Relaxed structures: Ti2Ta3V3

Hydrostatic pressure was applied to Ti2Ta3V3. The atoms and the lattice relaxed at each pressure.

Ti2Ta3V3 (Immm), at 5 GPa, relaxed in r2SCAN (VASP):
{"group": "Immm", "cell": {"a": 3.147, "b": 4.402, "c": 18.067}, "sites": [["Ta", "2a", 0, 0, 0], ["Ta", "4j", 0, 0.5, 0.1249], ["Ti", "4i", 0, 0, 0.2379], ["V", "2c", 0, 0, 0.5], ["V", "4j", 0, 0.5, 0.3808]]}

Ti2Ta3V3 (Immm), at 5 GPa, relaxed in PBEsol (VASP):
{"group": "Immm", "cell": {"a": 3.115, "b": 4.367, "c": 17.871}, "sites": [["Ta", "2a", 0, 0, 0], ["Ta", "4j", 0, 0.5, 0.1249], ["Ti", "4i", 0, 0, 0.2394], ["V", "2c", 0, 0, 0.5], ["V", "4j", 0, 0.5, 0.38]]}

Ti2Ta3V3 (Immm), at 10 GPa, relaxed in r2SCAN (VASP):
{"group": "Immm", "cell": {"a": 3.123, "b": 4.359, "c": 17.924}, "sites": [["Ta", "2a", 0, 0, 0], ["Ta", "4j", 0, 0.5, 0.1251], ["Ti", "4i", 0, 0, 0.2382], ["V", "2c", 0, 0, 0.5], ["V", "4j", 0, 0.5, 0.3803]]}

Ti2Ta3V3 (Immm), at 10 GPa, relaxed in PBEsol (VASP):
{"group": "Immm", "cell": {"a": 3.09, "b": 4.328, "c": 17.723}, "sites": [["Ta", "2a", 0, 0, 0], ["Ta", "4j", 0, 0.5, 0.1252], ["Ti", "4i", 0, 0, 0.2398], ["V", "2c", 0, 0, 0.5], ["V", "4j", 0, 0.5, 0.3794]]}

Ti2Ta3V3 (Immm), at 20 GPa, relaxed in r2SCAN (VASP):
{"group": "Immm", "cell": {"a": 3.08, "b": 4.284, "c": 17.676}, "sites": [["Ta", "2a", 0, 0, 0], ["Ta", "4j", 0, 0.5, 0.1256], ["Ti", "4i", 0, 0, 0.2389], ["V", "2c", 0, 0, 0.5], ["V", "4j", 0, 0.5, 0.3795]]}

Ti2Ta3V3 (Immm), at 20 GPa, relaxed in PBEsol (VASP):
{"group": "Immm", "cell": {"a": 3.047, "b": 4.261, "c": 17.462}, "sites": [["Ta", "2a", 0, 0, 0], ["Ta", "4j", 0, 0.5, 0.1255], ["Ti", "4i", 0, 0, 0.2406], ["V", "2c", 0, 0, 0.5], ["V", "4j", 0, 0.5, 0.3783]]}
